Relaxed structures: Mo3VS2Te6

The amount of Bi in Mo3VS2Te6 was varied, by putting it in place of one Te atom (next to 2 Mo and 1 V) in cells of 24 and 12 atoms. In each cell the atoms and the lattice relaxed.

Mo3VS2Te6 (Pmm2), relaxed in r2SCAN+rVV10 (VASP):
{"group": "Pmm2", "cell": {"a": 3.448, "b": 13.899, "c": 5.976}, "sites": [["Mo", "1a", 0, 0, 0.6923], ["Mo", "1b", 0, 0.5, 0.3146], ["Mo", "1c", 0.5, 0, 0.1517], ["S", "2h", 0.5, 0.1088, 0.8372], ["Te", "2g", 0, 0.1284, 0.3416], ["Te", "2g", 0, 0.3741, 0.6655], ["Te", "2h", 0.5, 0.3665, 0.1555], ["V", "1d", 0.5, 0.5, 0.8418]]}

Mo3VS2Te6 (Pmm2), relaxed in LDA (CP2K):
{"group": "Pmm2", "cell": {"a": 3.411, "b": 13.552, "c": 5.906}, "sites": [["Mo", "1a", 0, 0, 0.6929], ["Mo", "1b", 0, 0.5, 0.3191], ["Mo", "1c", 0.5, 0, 0.1507], ["S", "2h", 0.5, 0.1111, 0.8373], ["Te", "2g", 0, 0.1316, 0.3413], ["Te", "2g", 0, 0.3703, 0.6666], ["Te", "2h", 0.5, 0.3642, 0.1547], ["V", "1d", 0.5, 0.5, 0.8375]]}

Bi substituting for Te (next to 2 Mo and 1 V) in Mo3VS2Te6 (Pmm2), 8.33% Bi, relaxed in rev-vdW-DF2 (VASP):
24
Lattice="-3.42 0.0263 -5.8926 3.42 0.0263 -5.8926 0 -14.0339 0.0662" pbc="T T T"
Mo 0.086 -6.932 -9.9
Te -0.001 -1.789 -9.773
Te -0.006 -12.189 -9.687
Te 0.014 -8.75 -7.827
Te 0 -5.137 -7.846
Mo 0.001 0.016 -7.703
S -1.71 -12.492 -6.77
S 1.71 -12.487 -6.772
V 1.71 -6.965 -6.826
V -1.71 -6.903 -6.806
S -1.71 -1.518 -6.847
S 1.71 -1.519 -6.85
Bi -1.71 -9.14 -4.992
Te -1.71 -5.029 -4.959
Mo -1.71 0.009 -4.975
Mo 1.71 0.006 -4.982
Te 1.71 -8.806 -4.949
Te 1.71 -5.142 -4.917
Mo -0.086 -6.958 -4.007
Te 0.001 -1.816 -3.88
Te 0.006 -12.216 -3.794
Te 0 -5.163 -1.954
Te -0.014 -8.777 -1.934
Mo -0.001 -0.01 -1.811

Bi substituting for Te (next to 2 Mo and 1 V) in Mo3VS2Te6 (Pmm2), 8.33% Bi, relaxed in LDA (CP2K):
24
Lattice="-3.395 0.0219 -5.8556 3.395 0.0219 -5.8556 0 -13.7856 0.0562" pbc="T T T"
Mo 0.092 -6.824 -9.841
Te -0.001 -1.771 -9.704
Te -0.005 -11.964 -9.631
Te 0.014 -8.61 -7.786
Te 0.002 -5.053 -7.805
Mo 0.001 0.014 -7.641
V -1.698 -6.794 -6.788
V 1.698 -6.85 -6.8
S -1.698 -1.498 -6.795
S 1.698 -1.499 -6.798
S -1.698 -12.266 -6.73
S 1.698 -12.261 -6.732
Bi -1.698 -8.978 -4.974
Te -1.698 -4.938 -4.951
Mo 1.698 0.007 -4.952
Te 1.698 -8.664 -4.925
Te 1.698 -5.053 -4.899
Mo -1.698 0.01 -4.946
Mo -0.092 -6.846 -3.986
Te 0.005 -11.986 -3.775
Te 0.001 -1.793 -3.848
Te -0.014 -8.632 -1.93
Te -0.002 -5.075 -1.949
Mo -0.001 -0.008 -1.786

Bi substituting for Te (next to 2 Mo and 1 V) in Mo3VS2Te6 (Pmm2), 16.7% Bi, relaxed in rev-vdW-DF2 (VASP):
12
Lattice="-3.383 0 0 0 0.0553 -5.9104 0 -14.1939 0.1366" pbc="T T T"
Bi -1.691 -9.16 -5.026
Mo -1.691 0.021 -4.956
Te -1.691 -5.095 -4.942
Mo 0 -6.977 -4.037
Te 0 -1.814 -3.86
Te 0 -12.363 -3.681
Te 0 -8.801 -1.956
Te 0 -5.194 -1.968
Mo 0 -0.017 -1.779
V -1.691 -6.996 -0.892
S -1.691 -1.559 -0.921
S -1.691 -12.682 -0.762

Bi substituting for Te (next to 2 Mo and 1 V) in Mo3VS2Te6 (Pmm2), 16.7% Bi, relaxed in r2SCAN+rVV10 (VASP):
12
Lattice="-3.3861 0 0 0 0.0508 -5.9346 0 -14.3121 0.1252" pbc="T T T"
Bi -1.693 -9.212 -5.047
Te -1.693 -5.183 -4.957
Mo -1.693 0.022 -4.989
Mo 0 -7.047 -4.053
Te 0 -1.795 -3.883
Te 0 -12.497 -3.72
Te 0 -8.847 -1.958
Te 0 -5.279 -1.974
Mo 0 -0.012 -1.795
V -1.693 -7.06 -0.886
S -1.693 -1.54 -0.934
S -1.693 -12.807 -0.787

Bi substituting for Te (next to 2 Mo and 1 V) in Mo3VS2Te6 (Pmm2), 16.7% Bi, relaxed in LDA (CP2K):
12
Lattice="-3.3634 0 0 0 0.0511 -5.8577 0 -13.9412 0.1275" pbc="T T T"
Bi -1.682 -9.002 -4.977
Te -1.682 -5.005 -4.909
Mo -1.682 0.024 -4.918
Mo 0 -6.868 -4.005
Te 0 -1.79 -3.825
Te 0 -12.125 -3.659
Te 0 -5.107 -1.951
Te 0 -8.66 -1.936
Mo 0 -0.011 -1.756
V -1.682 -6.88 -0.899
S -1.682 -1.531 -0.912
S -1.682 -12.444 -0.762
